Relaxed structures: PbCd3SeTe3

In PbCd3SeTe3, every Cd atom was replaced by Mg or Hg. Each began in the structure of PbCd3SeTe3, and the atoms and the lattice relaxed within its symmetry.

PbMg3SeTe3 (Pmm2), relaxed in PBEsol (VASP):
{"group": "Pmm2", "cell": {"a": 4.644, "b": 9.048, "c": 6.571}, "sites": [["Mg", "1b", 0, 0.5, 0.0075], ["Mg", "2h", 0.5, 0.2493, 0.5084], ["Pb", "1a", 0, 0, 0.9676], ["Se", "1c", 0.5, 0, 0.6979], ["Te", "1d", 0.5, 0.5, 0.7654], ["Te", "2g", 0, 0.2612, 0.2725]]}

PbHg3SeTe3 (Pmm2), relaxed in PBEsol (VASP):
{"group": "Pmm2", "cell": {"a": 4.671, "b": 9.222, "c": 6.633}, "sites": [["Hg", "1b", 0, 0.5, 0.02], ["Hg", "2h", 0.5, 0.2611, 0.5076], ["Pb", "1a", 0, 0, 0.9566], ["Se", "1c", 0.5, 0, 0.6981], ["Te", "1d", 0.5, 0.5, 0.7726], ["Te", "2g", 0, 0.2539, 0.2687]]}

PbHg3SeTe3 (Pmm2), relaxed in r2SCAN (VASP):
{"group": "Pmm2", "cell": {"a": 4.705, "b": 9.315, "c": 6.704}, "sites": [["Hg", "1b", 0, 0.5, 0.0231], ["Hg", "2h", 0.5, 0.2624, 0.5076], ["Pb", "1a", 0, 0, 0.9543], ["Se", "1c", 0.5, 0, 0.697], ["Te", "1d", 0.5, 0.5, 0.7735], ["Te", "2g", 0, 0.2535, 0.2685]]}

PbHg3SeTe3 (Pmm2), held on the lattice of PbCd3SeTe3, relaxed in HSE06 (VASP):
{"group": "Pmm2", "cell": {"a": 4.71, "b": 9.254, "c": 6.704}, "sites": [["Hg", "1b", 0, 0.5, 0.0178], ["Hg", "2h", 0.5, 0.2597, 0.5065], ["Pb", "1a", 0, 0, 0.958], ["Se", "1c", 0.5, 0, 0.7013], ["Te", "1d", 0.5, 0.5, 0.7711], ["Te", "2g", 0, 0.2552, 0.2694]]}

PbHg3SeTe3 (Pmm2), held on the lattice of PbCd3SeTe3, relaxed in PBEsol (VASP):
{"group": "Pmm2", "cell": {"a": 4.663, "b": 9.15, "c": 6.635}, "sites": [["Hg", "1b", 0, 0.5, 0.02], ["Hg", "2h", 0.5, 0.2616, 0.5071], ["Pb", "1a", 0, 0, 0.9555], ["Se", "1c", 0.5, 0, 0.6981], ["Te", "1d", 0.5, 0.5, 0.7736], ["Te", "2g", 0, 0.2532, 0.2693]]}

PbHg3SeTe3 (Pmm2), held on the lattice of PbCd3SeTe3, relaxed in r2SCAN (VASP):
{"group": "Pmm2", "cell": {"a": 4.706, "b": 9.238, "c": 6.704}, "sites": [["Hg", "1b", 0, 0.5, 0.0221], ["Hg", "2h", 0.5, 0.2625, 0.5069], ["Pb", "1a", 0, 0, 0.9537], ["Se", "1c", 0.5, 0, 0.6978], ["Te", "1d", 0.5, 0.5, 0.7742], ["Te", "2g", 0, 0.253, 0.2692]]}
